Relaxed structures from a DFT study of Re on Si's site in SiO2 (P3221)

They can include metastable forms and reference structures, such as a clean host or a free molecule. Learned potentials proposed many of the starting structures, and made any amorphous part.

A periodic cell (O48ReSi23, charge +3), relaxed in r2SCAN:
72
Lattice="-4.9196 -8.521 0 -9.8392 0 0 0 0 -10.8317" pbc="T T T"
O -11.992 -6.005 -10.251
O -9.539 -1.84 -10.283
O -6.997 -6.017 -10.232
O -4.607 -1.703 -10.191
O -9.463 -6.682 -9.684
O -7.027 -2.503 -9.668
O -2.146 -2.502 -9.654
O -4.539 -6.804 -9.596
Si -8.553 -2.507 -9.251
Si -10.9 -6.306 -9.159
Si -6.051 -6.552 -9.036
Si -3.611 -2.242 -9.033
O -6.582 -7.929 -8.393
O -11.469 -7.84 -8.443
O -9.041 -3.736 -8.39
O -4.162 -3.634 -8.419
O -8.586 -1.228 -7.952
O -10.961 -5.396 -7.851
O -5.987 -5.445 -7.848
O -3.571 -1.146 -7.843
Si -5.083 -4.259 -7.273
Si -10.002 -4.261 -7.171
Re -7.594 -0.004 -7.22
Si -2.616 0.001 -7.222
O -8.488 -7.371 -6.603
O -10.907 -3.074 -6.597
O -6.042 -3.123 -6.593
O -13.505 -7.296 -6.487
O -4.125 -4.786 -6.053
O -9.083 -4.887 -6.023
O -6.551 -0.679 -5.997
O -1.665 -0.592 -6.05
Si -8.53 -6.279 -5.409
Si -10.972 -1.969 -5.407
Si -5.982 -2.214 -5.284
Si -3.635 -6.016 -5.193
O -11.948 -6.018 -4.776
O -7.066 -6.02 -4.787
O -4.545 -1.839 -4.756
O -9.46 -1.718 -4.847
O -9.527 -6.819 -4.253
O -4.62 -6.682 -4.16
O -7.074 -2.519 -4.193
O -2.078 -2.505 -4.212
Si -10.955 -6.566 -3.567
Si -6.136 -6.509 -3.562
Si -8.571 -2.264 -3.593
Si -3.535 -2.313 -3.548
O -11.568 -7.945 -3.008
O -6.611 -7.929 -2.988
O -9.129 -3.653 -3.021
O -4.104 -3.721 -2.983
O -10.908 -5.472 -2.393
O -6.075 -5.384 -2.411
O -8.507 -1.163 -2.424
O -3.548 -1.186 -2.402
Si -10.014 -4.261 -1.812
Si -5.093 -4.259 -1.798
Si -7.577 0.001 -1.806
Si -2.625 0 -1.805
O -13.426 -7.355 -1.189
O -8.468 -7.333 -1.21
O -10.997 -3.136 -1.201
O -5.988 -3.047 -1.221
O -4.211 -4.866 -0.587
O -9.028 -4.799 -0.626
O -6.65 -0.575 -0.603
O -1.696 -0.592 -0.62
Si -8.455 -6.208 -0.063
Si -3.651 -6.256 -0.018
Si -6.035 -1.954 -0.046
Si -1.218 -2.011 -0.048

A periodic cell (O48ReSi23, charge +1), relaxed in r2SCAN:
72
Lattice="-4.9196 -8.521 0 -9.8392 0 0 0 0 -10.8317" pbc="T T T"
Si -13.456 -6.271 -10.809
Si -6.066 -1.958 -10.818
O -9.54 -1.942 -10.424
O -6.994 -6.014 -10.292
O -11.966 -6.091 -10.2
O -4.614 -1.719 -10.169
O -9.413 -6.67 -9.691
O -2.156 -2.529 -9.692
O -4.572 -6.732 -9.585
O -7.069 -2.458 -9.63
Si -8.599 -2.277 -9.185
Si -10.875 -6.478 -9.095
Si -6.082 -6.505 -9.05
Si -3.606 -2.262 -9.028
O -11.221 -8.003 -8.491
O -6.594 -7.885 -8.391
O -4.141 -3.648 -8.396
O -9.077 -3.51 -8.293
O -8.71 -0.835 -8.325
O -10.887 -5.416 -7.887
O -6.098 -5.353 -7.908
O -3.523 -1.155 -7.854
Si -5.093 -4.278 -7.259
Si -10.013 -4.244 -7.187
Re -7.527 -0.002 -7.219
Si -2.596 0.001 -7.22
O -8.446 -7.365 -6.588
O -5.963 -3.102 -6.557
O -11.011 -3.159 -6.543
O -4.165 -5.02 -6.153
O -13.626 -7.691 -6.116
O -9.066 -4.873 -6.046
O -1.677 -0.633 -6.046
O -6.296 -0.518 -5.951
Si -8.527 -6.258 -5.414
Si -10.998 -2.015 -5.394
Si -3.68 -6.248 -5.259
Si -5.951 -2.043 -5.348
O -9.49 -1.79 -4.857
O -11.989 -6.061 -4.815
O -7.077 -5.994 -4.752
O -4.49 -1.854 -4.75
O -9.534 -6.801 -4.271
O -2.071 -2.515 -4.155
O -7.043 -2.43 -4.244
O -4.62 -6.579 -4.018
Si -10.987 -6.559 -3.624
Si -8.533 -2.25 -3.633
Si -6.148 -6.465 -3.513
Si -3.545 -2.329 -3.528
O -11.554 -7.922 -2.982
O -6.631 -7.902 -2.972
O -9.064 -3.638 -3.013
O -4.135 -3.708 -2.934
O -10.919 -5.436 -2.476
O -8.509 -1.136 -2.466
O -3.564 -1.182 -2.395
O -6.137 -5.36 -2.336
Si -10.018 -4.252 -1.861
Si -12.493 -8.52 -1.805
Si -5.098 -4.266 -1.75
Si -2.642 0 -1.804
O -11.056 -3.155 -1.278
O -8.491 -7.341 -1.217
O -13.431 -7.383 -1.147
O -5.996 -3.077 -1.139
O -9.061 -4.816 -0.675
O -4.151 -4.882 -0.593
O -6.637 -0.595 -0.626
O -1.713 -0.615 -0.633
Si -8.471 -6.196 -0.083
Si -1.229 -2.054 -0.097

A periodic cell (O48ReSi23, charge +1, atomic moments summing to 1.9 μB), relaxed in r2SCAN:
72
Lattice="-4.9196 -8.521 0 -9.8392 0 0 0 0 -10.8317" pbc="T T T"
Si -3.615 -6.228 -10.824
Si -6.066 -1.948 -10.821
O -11.959 -5.957 -10.258
O -9.514 -1.869 -10.291
O -6.999 -6.004 -10.23
O -4.61 -1.705 -10.178
O -9.455 -6.681 -9.687
O -2.149 -2.508 -9.68
O -4.543 -6.734 -9.591
O -7.049 -2.476 -9.628
Si -10.927 -6.439 -9.13
Si -8.567 -2.387 -9.111
Si -6.043 -6.495 -9.017
Si -3.6 -2.236 -9.032
O -11.437 -7.928 -8.607
O -6.564 -7.877 -8.371
O -9.068 -3.753 -8.434
O -4.144 -3.614 -8.391
O -6.02 -5.361 -7.858
O -8.703 -1.247 -7.908
O -3.518 -1.129 -7.86
O -10.947 -5.464 -7.844
Re -12.48 -8.504 -7.187
Si -7.493 -8.517 -7.211
Si -9.998 -4.302 -7.219
Si -5.091 -4.206 -7.232
O -8.443 -7.386 -6.567
O -10.908 -3.129 -6.598
O -6.024 -3.039 -6.593
O -13.698 -7.298 -6.481
O -9.059 -4.895 -6.053
O -4.166 -4.771 -6.019
O -1.648 -0.632 -6.047
O -6.445 -0.566 -5.837
Si -8.522 -6.27 -5.403
Si -10.943 -2.014 -5.421
Si -3.676 -6.122 -5.313
Si -5.981 -2.068 -5.306
O -11.98 -6.066 -4.841
O -7.07 -6.002 -4.757
O -9.449 -1.761 -4.837
O -4.507 -1.847 -4.747
O -9.535 -6.786 -4.252
O -7.023 -2.528 -4.18
O -2.053 -2.539 -4.216
O -4.599 -6.604 -4.101
Si -10.997 -6.541 -3.623
Si -8.517 -2.265 -3.605
Si -3.511 -2.321 -3.559
Si -6.109 -6.463 -3.543
O -11.555 -7.903 -2.971
O -6.575 -7.888 -2.961
O -9.083 -3.643 -3.007
O -4.093 -3.691 -2.934
O -10.946 -5.411 -2.474
O -6.096 -5.341 -2.383
O -3.486 -1.179 -2.421
O -8.488 -1.141 -2.444
Si -12.489 -8.504 -1.794
Si -10.01 -4.263 -1.84
Si -5.093 -4.231 -1.774
Si -2.582 0.001 -1.798
O -13.42 -7.352 -1.151
O -8.443 -7.365 -1.182
O -10.983 -3.137 -1.213
O -5.995 -3.04 -1.172
O -9.036 -4.85 -0.684
O -4.192 -4.852 -0.587
O -6.638 -0.576 -0.611
O -1.649 -0.605 -0.626
Si -8.461 -6.217 -0.049
Si -1.173 -2.027 -0.042

A periodic cell (O48ReSi23, charge -1), relaxed in r2SCAN:
72
Lattice="-4.9196 -8.521 0 -9.8392 0 0 0 0 -10.8317" pbc="T T T"
Si -13.424 -6.273 -10.819
Si -10.887 -2.006 -10.822
Si -6.098 -2.03 -10.742
O -6.94 -5.989 -10.269
O -9.406 -1.815 -10.264
O -11.945 -5.96 -10.241
O -4.581 -1.827 -10.202
O -9.409 -6.605 -9.7
O -2.083 -2.471 -9.66
O -4.54 -6.78 -9.611
O -7.064 -2.488 -9.552
Si -10.892 -6.446 -9.11
Si -6.03 -6.51 -9.027
Si -3.558 -2.277 -9.035
Si -8.542 -2.028 -8.844
O -11.308 -7.946 -8.65
O -6.678 -7.842 -8.407
O -4.032 -3.673 -8.375
O -8.997 -3.512 -8.255
O -10.869 -5.375 -7.907
O -5.973 -5.374 -7.886
O -3.551 -1.139 -7.886
O -9.394 -0.944 -7.864
Re -7.626 -0.204 -7.492
Si -7.556 -8.507 -7.226
Si -4.982 -4.29 -7.216
Si -9.975 -4.213 -7.201
O -8.502 -7.36 -6.591
O -10.997 -3.153 -6.534
O -5.875 -3.129 -6.549
O -13.751 -7.634 -6.341
O -4.069 -4.981 -6.085
O -9.091 -4.876 -6.011
O -6.508 -0.578 -5.979
O -1.793 -0.627 -6.009
Si -13.495 -6.391 -5.384
Si -8.541 -6.262 -5.408
Si -6.021 -2.002 -5.406
Si -1.187 -1.995 -5.409
O -11.984 -6.161 -4.825
O -7.063 -6.043 -4.787
O -9.556 -1.734 -4.796
O -4.59 -1.768 -4.7
O -7.08 -2.532 -4.298
O -9.502 -6.778 -4.214
O -2.138 -2.524 -4.196
O -4.582 -6.612 -4.068
Si -8.532 -2.25 -3.66
Si -10.989 -6.561 -3.623
Si -6.097 -6.497 -3.57
Si -3.596 -2.296 -3.55
O -6.589 -7.917 -2.978
O -9.086 -3.632 -3.048
O -11.465 -7.92 -2.903
O -4.182 -3.662 -2.919
O -10.945 -5.392 -2.495
O -8.435 -1.153 -2.475
O -6.131 -5.384 -2.391
O -3.506 -1.186 -2.378
Si -9.983 -4.258 -1.862
Si -5.136 -4.276 -1.762
Si -7.507 -0.036 -1.774
Si -2.558 -0.029 -1.785
O -8.403 -7.395 -1.15
O -10.901 -3.137 -1.16
O -13.366 -7.415 -1.126
O -6.055 -3.142 -1.096
O -8.965 -4.872 -0.769
O -4.178 -4.923 -0.631
O -6.586 -0.654 -0.608
O -1.587 -0.623 -0.645
Si -8.412 -6.202 -0.063

A periodic cell (O48ReSi23, charge -1, atomic moments summing to 1.9 μB), relaxed in r2SCAN:
72
Lattice="-4.9196 -8.521 0 -9.8392 0 0 0 0 -10.8317" pbc="T T T"
Si -13.429 -6.297 -10.752
Si -6.141 -1.954 -10.739
O -9.553 -1.878 -10.39
O -7 -6.068 -10.282
O -11.949 -6.116 -10.15
O -4.651 -1.752 -10.159
O -9.433 -6.673 -9.68
O -2.189 -2.538 -9.735
O -4.582 -6.8 -9.587
O -7.154 -2.391 -9.565
Si -10.904 -6.656 -9.012
Si -6.072 -6.543 -9.033
Si -3.622 -2.274 -9.031
Si -8.683 -2.162 -9.047
O -11.184 -8.154 -8.523
O -6.605 -7.916 -8.388
O -4.12 -3.661 -8.374
O -9.156 -3.581 -8.402
O -8.937 -0.911 -8.092
O -6.07 -5.365 -7.923
O -3.515 -1.159 -7.877
O -10.885 -5.514 -7.847
Si -10.025 -4.292 -7.242
Si -5.102 -4.266 -7.236
Si -2.596 -0.021 -7.208
Re -7.506 -0.034 -7.052
O -8.363 -7.326 -6.585
O -11.017 -3.21 -6.557
O -6 -3.083 -6.608
O -13.873 -7.68 -6.131
O -4.201 -4.988 -6.106
O -9.035 -4.849 -6.081
O -1.77 -0.707 -6.002
O -5.911 -0.37 -5.979
Si -5.941 -1.906 -5.475
Si -8.506 -6.223 -5.427
Si -11.028 -2.082 -5.398
Si -3.742 -6.318 -5.313
O -12.04 -6.097 -4.84
O -4.485 -2.084 -4.795
O -9.548 -1.813 -4.835
O -7.078 -5.936 -4.714
O -9.528 -6.754 -4.295
O -7.032 -2.289 -4.324
O -2.071 -2.607 -4.135
O -4.608 -6.486 -3.959
Si -10.999 -6.53 -3.68
Si -8.5 -2.195 -3.677
Si -6.137 -6.417 -3.489
Si -3.562 -2.393 -3.543
O -6.633 -7.863 -2.972
O -8.964 -3.588 -2.994
O -11.505 -7.87 -2.946
O -4.112 -3.698 -2.775
O -10.886 -5.366 -2.564
O -3.574 -1.151 -2.498
O -8.506 -1.068 -2.512
O -6.157 -5.348 -2.275
Si -9.958 -4.237 -1.891
Si -12.472 -8.493 -1.812
Si -2.66 -0.003 -1.842
Si -5.12 -4.27 -1.648
O -10.99 -3.155 -1.275
O -8.508 -7.373 -1.205
O -13.404 -7.36 -1.141
O -6.055 -3.113 -1.036
O -9.028 -4.858 -0.72
O -6.633 -0.615 -0.654
O -1.74 -0.646 -0.682
O -4.178 -4.907 -0.499
Si -8.489 -6.227 -0.058
Si -1.208 -2.051 -0.094

A periodic cell (O48ReSi23, charge -3, atomic moments summing to 1.8 μB), relaxed in r2SCAN:
72
Lattice="-4.9196 -8.521 0 -9.8392 0 0 0 0 -10.8317" pbc="T T T"
Si -5.975 -2.001 -10.802
Si -8.567 -6.478 -10.531
O -9.42 -1.757 -10.297
O -11.972 -6.321 -10.23
O -4.508 -1.694 -10.196
O -4.751 -6.822 -9.925
O -7.143 -6.258 -9.871
O -2.073 -2.41 -9.699
O -6.987 -2.262 -9.588
O -9.686 -6.985 -9.485
Si -3.528 -2.254 -9.025
Si -8.488 -2.054 -8.982
Si -11.145 -6.555 -8.729
Si -5.844 -6.635 -8.736
O -4.13 -3.647 -8.503
O -11.002 -4.928 -8.41
O -8.916 -3.47 -8.36
O -6.514 -8.09 -8.343
O -6.147 -5.208 -7.943
O -8.659 -0.943 -7.882
O -3.447 -1.259 -7.755
O -4.508 -6.87 -7.438
Si -10.02 -4.164 -7.424
Si -5.094 -4.186 -7.293
Re -12.559 -7.869 -7.184
O -10.757 -7.042 -7.13
Si -2.486 -0.103 -7.142
O -5.973 -2.979 -6.691
O -10.951 -3.111 -6.613
O -8.262 -7.451 -6.501
O -9.167 -4.942 -6.296
O -4.149 -4.707 -6.092
O -1.59 -0.68 -5.918
O -6.743 -0.622 -5.896
Si -3.739 -6.283 -5.758
Si -8.717 -6.273 -5.53
Si -10.952 -2.107 -5.366
Si -6.098 -1.967 -5.44
O -4.604 -1.767 -4.806
O -4.921 -6.806 -4.675
O -7.383 -5.861 -4.676
O -9.495 -2.057 -4.692
O -12.385 -5.903 -4.552
O -9.797 -6.737 -4.439
O -6.982 -2.695 -4.247
O -2.149 -2.566 -4.212
Si -6.197 -6.47 -3.769
Si -11.2 -6.514 -3.684
Si -8.43 -2.5 -3.567
Si -3.624 -2.255 -3.636
O -11.559 -7.974 -3.072
O -6.716 -7.814 -3.015
O -4.168 -3.584 -2.94
O -8.905 -3.849 -2.813
O -5.918 -5.424 -2.55
O -8.384 -1.327 -2.458
O -3.561 -1.117 -2.489
O -10.889 -5.526 -2.419
Si -7.487 -0.114 -1.885
Si -5.004 -4.337 -1.8
Si -2.603 -0.006 -1.811
Si -9.914 -4.474 -1.689
O -13.388 -7.542 -1.249
O -10.828 -3.27 -1.109
O -8.444 -7.547 -0.95
O -5.92 -3.277 -0.976
O -1.536 -0.739 -0.852
O -3.958 -5.007 -0.784
O -6.453 -0.708 -0.797
O -9.066 -5.115 -0.484
Si -13.407 -6.417 -0.065
Si -10.881 -2.045 -0.057

A periodic cell (O48ReSi23, charge -2, atomic moments summing to 2.7 μB), relaxed in r2SCAN:
72
Lattice="-4.9196 -8.521 0 -9.8392 0 0 0 0 -10.8317" pbc="T T T"
Si -13.419 -6.277 -10.795
Si -8.504 -6.235 -10.814
Si -6.106 -2.086 -10.83
Si -10.93 -2.014 -10.82
O -11.962 -6.062 -10.164
O -7.048 -5.954 -10.181
O -9.467 -1.832 -10.242
O -4.658 -1.811 -10.147
O -7.15 -2.778 -9.855
O -9.491 -6.723 -9.656
O -4.633 -6.729 -9.667
O -2.159 -2.502 -9.704
Si -10.967 -6.604 -8.973
Si -6.064 -6.451 -8.988
Si -3.599 -2.268 -9.02
Si -8.48 -2.203 -8.938
O -11.368 -8.006 -8.404
O -6.645 -7.816 -8.371
O -9.007 -3.685 -8.374
O -4.069 -3.651 -8.337
O -10.9 -5.424 -7.862
O -3.498 -1.14 -7.871
O -5.983 -5.333 -7.826
O -9.584 -1.227 -7.695
Re -7.901 -0.464 -7.414
Si -7.522 -8.501 -7.208
Si -9.975 -4.266 -7.237
Si -5.036 -4.204 -7.159
O -13.566 -7.113 -6.795
O -8.473 -7.364 -6.568
O -5.958 -3.029 -6.571
O -10.972 -3.189 -6.545
O -9.066 -4.87 -6.021
O -1.746 -0.599 -5.986
O -4.164 -4.736 -5.908
O -6.534 -0.523 -5.911
Si -3.635 -6.231 -5.505
Si -10.941 -1.988 -5.469
Si -8.543 -6.256 -5.401
Si -6.023 -1.926 -5.38
O -12.007 -6.066 -4.814
O -7.079 -6.031 -4.753
O -9.476 -1.771 -4.817
O -4.548 -1.785 -4.717
O -4.587 -6.777 -4.279
O -9.529 -6.764 -4.223
O -7.014 -2.535 -4.226
O -2.046 -2.47 -4.224
Si -11.018 -6.529 -3.642
Si -6.027 -6.526 -3.627
Si -8.488 -2.265 -3.639
Si -3.51 -2.278 -3.595
O -3.975 -3.687 -2.96
O -9.039 -3.635 -2.985
O -11.493 -7.886 -2.912
O -6.554 -7.89 -2.946
O -10.955 -5.367 -2.508
O -5.924 -5.398 -2.471
O -8.453 -1.135 -2.48
O -3.472 -1.162 -2.417
Si -9.998 -4.255 -1.839
Si -4.968 -4.268 -1.829
Si -7.52 -0.021 -1.779
Si -2.553 -0.003 -1.778
O -5.881 -3.08 -1.266
O -10.929 -3.116 -1.187
O -13.382 -7.404 -1.129
O -8.404 -7.385 -1.125
O -9.064 -4.91 -0.703
O -4.077 -4.892 -0.635
O -6.607 -0.674 -0.628
O -1.606 -0.615 -0.628

A periodic cell (O48ReSi23, atomic moments summing to 1 μB), relaxed in r2SCAN:
72
Lattice="-4.9196 -8.521 0 -9.8392 0 0 0 0 -10.8317" pbc="T T T"
Si -13.442 -6.265 -10.801
Si -6.091 -1.955 -10.784
O -9.526 -1.973 -10.413
O -6.975 -5.998 -10.287
O -11.949 -6.044 -10.222
O -4.618 -1.723 -10.173
O -9.406 -6.633 -9.695
O -2.164 -2.529 -9.7
O -4.562 -6.729 -9.584
O -7.087 -2.417 -9.589
Si -10.885 -6.508 -9.101
Si -8.621 -2.228 -9.108
Si -6.065 -6.495 -9.036
Si -3.609 -2.259 -9.029
O -11.232 -8.025 -8.601
O -6.612 -7.87 -8.4
O -4.145 -3.638 -8.389
O -9.07 -3.562 -8.323
O -8.845 -0.891 -8.204
O -10.893 -5.434 -7.893
O -6.077 -5.345 -7.895
O -3.516 -1.149 -7.862
Si -10.008 -4.263 -7.21
Si -5.088 -4.257 -7.232
Re -7.476 -0.004 -7.226
Si -2.587 0.001 -7.221
O -8.437 -7.37 -6.582
O -10.995 -3.17 -6.551
O -5.969 -3.082 -6.55
O -13.758 -7.63 -6.247
O -4.157 -4.963 -6.116
O -9.071 -4.885 -6.05
O -1.694 -0.648 -6.04
O -6.317 -0.495 -5.842
Si -8.531 -6.264 -5.412
Si -10.984 -2.024 -5.406
Si -3.701 -6.298 -5.336
Si -5.965 -2.01 -5.341
O -12.007 -6.105 -4.854
O -9.481 -1.792 -4.858
O -7.084 -5.996 -4.742
O -4.487 -1.884 -4.745
O -9.538 -6.8 -4.268
O -7.029 -2.476 -4.221
O -2.055 -2.525 -4.158
O -4.606 -6.558 -4.033
Si -11.011 -6.566 -3.659
Si -8.521 -2.254 -3.641
Si -6.123 -6.453 -3.524
Si -3.531 -2.331 -3.533
O -11.551 -7.914 -2.966
O -6.598 -7.889 -2.963
O -9.076 -3.634 -3.024
O -4.123 -3.684 -2.889
O -10.938 -5.425 -2.518
O -8.507 -1.134 -2.474
O -3.533 -1.168 -2.413
O -6.13 -5.347 -2.344
Si -10.025 -4.264 -1.88
Si -7.574 0.001 -1.805
Si -2.609 0 -1.804
Si -5.105 -4.255 -1.732
O -11.053 -3.172 -1.271
O -8.456 -7.352 -1.198
O -13.427 -7.384 -1.138
O -6.017 -3.093 -1.096
O -9.046 -4.837 -0.721
O -4.16 -4.886 -0.584
O -6.633 -0.606 -0.641
O -1.681 -0.632 -0.642
Si -8.452 -6.189 -0.077
Si -1.205 -2.07 -0.087

A periodic cell (O48ReSi23, atomic moments summing to 2.8 μB), relaxed in r2SCAN:
72
Lattice="-4.9196 -8.521 0 -9.8392 0 0 0 0 -10.8317" pbc="T T T"
O -9.502 -2.031 -10.444
O -11.942 -5.942 -10.287
O -7.02 -5.972 -10.179
O -4.629 -1.721 -10.184
O -9.47 -6.76 -9.71
O -7.055 -2.616 -9.707
O -2.159 -2.519 -9.701
O -4.547 -6.635 -9.582
Si -10.967 -6.578 -9.162
Si -8.575 -2.446 -9.196
Si -6.031 -6.424 -8.977
Si -3.604 -2.229 -9.042
O -11.547 -8.059 -8.812
O -9.101 -3.795 -8.476
O -6.52 -7.821 -8.341
O -4.136 -3.582 -8.348
O -8.696 -1.22 -8.16
O -10.931 -5.591 -7.864
O -3.485 -1.091 -7.91
O -6.027 -5.288 -7.819
Si -10.015 -4.384 -7.271
Si -7.448 -8.52 -7.221
Si -5.098 -4.134 -7.172
Re -7.581 -0.008 -7.221
O -10.942 -3.225 -6.629
O -6.009 -2.923 -6.578
O -8.407 -7.427 -6.534
O -13.604 -7.296 -6.299
O -9.059 -4.937 -6.091
O -1.603 -0.696 -6.096
O -4.19 -4.728 -5.966
O -6.627 -0.46 -5.624
Si -10.949 -2.094 -5.466
Si -8.526 -6.291 -5.4
Si -3.655 -6.078 -5.253
Si -6.046 -1.941 -5.276
O -9.464 -1.884 -4.861
O -7.08 -6.003 -4.74
O -11.976 -5.907 -4.737
O -4.548 -1.762 -4.728
O -9.549 -6.801 -4.258
O -2.097 -2.551 -4.265
O -7.022 -2.58 -4.153
O -4.584 -6.503 -4.01
Si -11.003 -6.546 -3.607
Si -8.521 -2.304 -3.609
Si -3.541 -2.302 -3.59
Si -6.112 -6.439 -3.522
O -11.587 -7.902 -2.967
O -6.555 -7.885 -2.964
O -9.081 -3.665 -2.959
O -4.118 -3.683 -2.984
O -8.531 -1.134 -2.489
O -10.886 -5.495 -2.396
O -6.15 -5.324 -2.354
O -3.465 -1.179 -2.428
Si -10.016 -4.29 -1.802
Si -5.092 -4.23 -1.809
Si -7.604 0.001 -1.804
Si -2.561 0 -1.804
O -11.078 -3.196 -1.262
O -8.39 -7.344 -1.182
O -5.962 -3.022 -1.219
O -13.45 -7.384 -1.122
O -4.162 -4.854 -0.648
O -9.045 -4.84 -0.626
O -6.671 -0.62 -0.64
O -1.636 -0.635 -0.641
Si -11.033 -2.084 -0.09
Si -8.465 -6.221 -0.02
Si -3.602 -6.216 0.001
Si -6.082 -1.975 -0.004

A periodic cell (O48ReSi23, charge +2, atomic moments summing to 0.9 μB), relaxed in r2SCAN:
72
Lattice="-4.9196 -8.521 0 -9.8392 0 0 0 0 -10.8317" pbc="T T T"
Si -3.63 -6.264 -10.825
O -9.535 -1.904 -10.356
O -11.973 -6.044 -10.229
O -6.986 -6.012 -10.25
O -4.612 -1.704 -10.176
O -9.437 -6.668 -9.681
O -2.154 -2.52 -9.674
O -4.544 -6.775 -9.58
O -7.043 -2.491 -9.647
Si -8.572 -2.413 -9.206
Si -10.894 -6.404 -9.122
Si -6.056 -6.53 -9.031
Si -3.609 -2.251 -9.029
O -11.336 -7.936 -8.479
O -6.585 -7.91 -8.39
O -9.061 -3.669 -8.365
O -4.156 -3.638 -8.406
O -8.665 -1.059 -8.134
O -6.028 -5.407 -7.86
O -10.94 -5.428 -7.85
O -3.542 -1.152 -7.845
Si -5.091 -4.253 -7.256
Si -10.009 -4.269 -7.181
Re -7.559 -0.003 -7.218
Si -2.601 -0.001 -7.217
O -8.464 -7.371 -6.592
O -10.945 -3.114 -6.579
O -6.02 -3.088 -6.591
O -13.582 -7.458 -6.309
O -4.149 -4.853 -6.069
O -9.078 -4.886 -6.029
O -1.666 -0.613 -6.044
O -6.42 -0.587 -5.949
Si -8.53 -6.274 -5.406
Si -10.974 -1.994 -5.405
Si -5.973 -2.123 -5.311
Si -3.655 -6.109 -5.232
O -9.461 -1.749 -4.857
O -11.965 -6.031 -4.79
O -7.076 -6.008 -4.76
O -4.516 -1.859 -4.752
O -9.534 -6.822 -4.261
O -7.053 -2.488 -4.208
O -2.064 -2.513 -4.188
O -4.616 -6.624 -4.084
Si -10.973 -6.567 -3.592
Si -8.549 -2.264 -3.611
Si -6.137 -6.48 -3.533
Si -3.529 -2.324 -3.541
O -11.569 -7.938 -2.996
O -6.609 -7.908 -2.969
O -9.106 -3.649 -3.022
O -4.099 -3.713 -2.944
O -10.907 -5.469 -2.422
O -6.103 -5.362 -2.372
O -8.509 -1.157 -2.441
O -3.544 -1.177 -2.41
Si -10.011 -4.266 -1.833
Si -5.088 -4.258 -1.771
Si -7.581 -0.002 -1.803
Si -2.622 -0.001 -1.801
O -13.431 -7.369 -1.165
O -8.467 -7.346 -1.196
O -11.027 -3.161 -1.234
O -5.982 -3.054 -1.183
O -9.027 -4.812 -0.657
O -4.186 -4.876 -0.58
O -6.649 -0.586 -0.61
O -1.693 -0.616 -0.63
Si -8.453 -6.202 -0.063
Si -1.218 -2.045 -0.07
Si -6.05 -1.957 -0.013

A periodic cell (O48ReSi23, charge -4, atomic moments summing to 2.7 μB), relaxed in r2SCAN:
72
Lattice="-4.9196 -8.521 0 -9.8392 0 0 0 0 -10.8317" pbc="T T T"
Si -1.154 -1.984 -10.756
Si -8.645 -6.339 -10.536
Si -6.198 -1.549 -10.433
O -5.121 -6.682 -10.332
O -9.576 -1.705 -10.081
O -12.274 -6.221 -9.984
O -4.591 -1.585 -10.03
O -9.81 -6.991 -9.673
O -7.324 -6.07 -9.726
O -7.205 -2.579 -9.623
O -2.196 -2.501 -9.638
O -6.624 -0.22 -9.333
Si -3.65 -2.289 -8.956
Si -11.33 -7.097 -8.905
Si -5.939 -6.707 -8.878
Si -8.623 -2.344 -8.885
O -9.253 -3.818 -8.554
O -6.829 -8.092 -8.499
O -4.217 -3.711 -8.465
O -4.564 -7.31 -8.082
O -10.889 -5.753 -7.831
O -6.08 -5.418 -7.793
O -8.674 -1.5 -7.554
O -3.518 -1.374 -7.617
Si -10.016 -4.535 -7.331
Re -12.896 -8.07 -7.157
Si -5.084 -4.311 -7.22
Si -2.533 -0.171 -7.171
O -10.934 -3.417 -6.554
O -5.936 -3.11 -6.548
O -8.255 -7.561 -6.344
O -8.9 -4.999 -6.219
O -4.057 -4.859 -6.102
O -1.456 -0.801 -6.132
O -6.546 -0.524 -6.06
Si -13.263 -6.283 -5.539
Si -10.921 -2.226 -5.478
Si -6.056 -1.894 -5.479
Si -8.369 -6.269 -5.396
O -4.587 -1.679 -4.8
O -6.958 -5.926 -4.69
O -11.89 -5.761 -4.74
O -9.509 -2.099 -4.735
O -2.161 -2.524 -4.304
O -9.415 -6.616 -4.215
O -4.458 -6.577 -4.23
O -6.98 -2.493 -4.244
Si -10.907 -6.383 -3.646
Si -8.425 -2.308 -3.574
Si -3.559 -2.069 -3.64
Si -5.867 -6.273 -3.528
O -11.448 -7.804 -3.121
O -4.087 -3.276 -2.755
O -6.349 -7.603 -2.742
O -8.825 -3.615 -2.704
O -3.352 -0.784 -2.692
O -8.469 -1.001 -2.626
O -10.798 -5.339 -2.413
O -5.864 -5.076 -2.445
Si -12.396 -8.421 -1.962
Si -7.402 -8.326 -1.756
Si -9.88 -4.26 -1.644
Si -5.01 -3.954 -1.602
O -13.297 -7.234 -1.368
O -10.853 -3.094 -1.1
O -8.378 -7.297 -1.027
O -6.526 -0.593 -0.909
O -5.911 -2.929 -0.818
O -3.915 -4.732 -0.684
O -1.683 -0.656 -0.654
O -9.124 -4.942 -0.423
Si -3.714 -6.236 -0.099
